Relaxed structures: Pt4Ni3

One point defect at a time was put into Pt4Ni3: Ni vacancy; Pt-on-Ni antisite. The perfect cell has 28 atoms. Its lattice was held, and the atoms relaxed.

Pt4Ni3 (R3), spin-polarized, relaxed in r2SCAN:
{"group": "R3", "cell": {"a": 7.075, "c": 6.58}, "sites": [["Ni", "9b", 0.0478, 0.2365, 0.9998], ["Pt", "3a", 0, 0, 0.3212], ["Pt", "9b", 0.1382, 0.7098, 0.338]]}

A neutral Ni vacancy in Pt4Ni3 (R3), 28-atom cell, spin-polarized, relaxed in r2SCAN:
27
Lattice="-3.5373 6.1268 0 3.5373 6.1268 0 -3.5373 -2.0423 -8.7727" pbc="T T T"
Ni -4.045 -0.615 -8.772
Ni -0.991 2.924 -8.767
Pt -3.02 4.66 -8.734
Pt -5.071 6.434 -8.744
Pt -2.539 7.3 -8.74
Pt 0.006 4.083 -6.656
Ni -4.525 4.958 -6.557
Ni -2.039 5.842 -6.556
Ni -4.052 7.557 -6.566
Pt -3.054 0.582 -6.532
Pt -2.527 3.201 -6.518
Pt -1.512 8.484 -6.537
Pt -3.543 6.097 -4.48
Ni -2.036 1.76 -4.39
Pt -1.531 4.366 -4.355
Ni -1.008 7.016 -4.382
Pt -3.019 8.746 -4.375
Pt 1.032 5.227 -4.345
Pt -0.004 8.19 -2.329
Ni -1.014 2.93 -2.2
Ni 1.528 3.796 -2.204
Pt -3.006 4.661 -2.177
Ni -0.498 5.535 -2.195
Pt 2.016 6.42 -2.174
Pt -2.515 7.323 -2.182
Pt -0.022 4.093 -0.087
Ni -2.026 5.855 -0.001

A neutral Ni vacancy in Pt4Ni3 (R3), 28-atom cell, spin-polarized, relaxed in PBEsol:
27
Lattice="-3.5141 6.0867 0 3.5141 6.0867 0 -3.5141 -2.0289 -8.6687" pbc="T T T"
Ni -5.53 3.782 -8.666
Pt -3.01 4.629 -8.628
Pt -5.029 6.385 -8.644
Pt -2.51 7.249 -8.646
Pt 0.001 4.053 -6.577
Pt -3.011 0.58 -6.457
Ni -4.505 4.928 -6.495
Ni -2.016 5.802 -6.487
Ni -4.019 7.523 -6.497
Pt -1.505 8.416 -6.453
Pt -2.524 3.198 -6.44
Pt -3.514 6.066 -4.423
Ni -2.017 1.749 -4.337
Pt -1.523 4.334 -4.297
Pt 1.032 5.201 -4.303
Ni -0.996 6.961 -4.333
Pt -2.983 8.697 -4.304
Pt -0.005 8.134 -2.29
Ni -1 2.902 -2.176
Ni 1.502 3.781 -2.169
Pt -3.023 4.626 -2.157
Ni -0.506 5.496 -2.17
Pt 1.998 6.382 -2.145
Pt -2.497 7.252 -2.15
Pt -0.009 4.061 -0.079
Ni -0.505 1.435 0.001
Ni 2.524 4.932 -0.002

A neutral Pt-on-Ni antisite in Pt4Ni3 (R3), 28-atom cell, spin-polarized, relaxed in r2SCAN:
28
Lattice="-3.5373 6.1268 0 3.5373 6.1268 0 -3.5373 -2.0423 -8.7727" pbc="T T T"
Ni -5.558 3.79 -8.771
Pt -2.994 4.65 -8.752
Pt -5.058 6.373 -8.722
Pt -2.521 7.301 -8.729
Pt 0.006 4.092 -6.682
Pt -3.008 0.575 -6.562
Pt -2.495 3.211 -6.591
Ni -4.532 4.96 -6.591
Ni -2.031 5.845 -6.589
Ni -4.045 7.58 -6.593
Pt -1.542 8.432 -6.573
Pt -3.571 6.172 -4.473
Ni -2.033 1.754 -4.376
Pt -4.049 3.471 -4.381
Pt -1.523 4.443 -4.379
Pt 0.964 5.302 -4.352
Ni -1.019 7.018 -4.375
Pt -3.097 8.755 -4.367
Ni -1.002 2.932 -2.189
Ni 1.503 3.786 -2.186
Ni -0.493 5.53 -2.184
Pt 2.018 6.378 -2.151
Pt -2.547 7.332 -2.156
Pt 0.016 8.139 -2.213
Pt -2.973 4.674 -2.131
Pt 0.016 4.07 -0.094
Ni -0.495 1.443 -0.002
Ni 2.544 4.95 -0.005

A neutral Pt-on-Ni antisite in Pt4Ni3 (R3), 28-atom cell, spin-polarized, relaxed in PBEsol:
28
Lattice="-3.5141 6.0867 0 3.5141 6.0867 0 -3.5141 -2.0289 -8.6687" pbc="T T T"
Ni -0.981 2.891 -8.667
Pt -3.007 4.621 -8.636
Pt -5.024 6.372 -8.628
Pt -2.496 7.237 -8.631
Pt 0.01 4.068 -6.601
Pt -3.019 0.574 -6.48
Pt -2.468 3.177 -6.513
Ni -4.506 4.935 -6.513
Ni -2.019 5.802 -6.508
Ni -4.022 7.521 -6.513
Pt -1.529 8.392 -6.504
Pt -3.522 6.121 -4.424
Ni -2.015 1.745 -4.329
Pt -4.028 3.457 -4.329
Pt -1.505 4.384 -4.311
Pt 0.972 5.262 -4.296
Ni -1.008 6.955 -4.331
Pt -3.066 8.691 -4.312
Ni -0.992 2.9 -2.164
Ni 1.494 3.777 -2.158
Ni -0.505 5.495 -2.157
Pt 0.016 8.082 -2.197
Pt -2.983 4.642 -2.1
Pt 2.016 6.367 -2.124
Pt -2.507 7.262 -2.132
Pt 0.007 4.05 -0.102
Ni -0.502 1.436 -0.001
Ni -2.007 5.807 -0.001
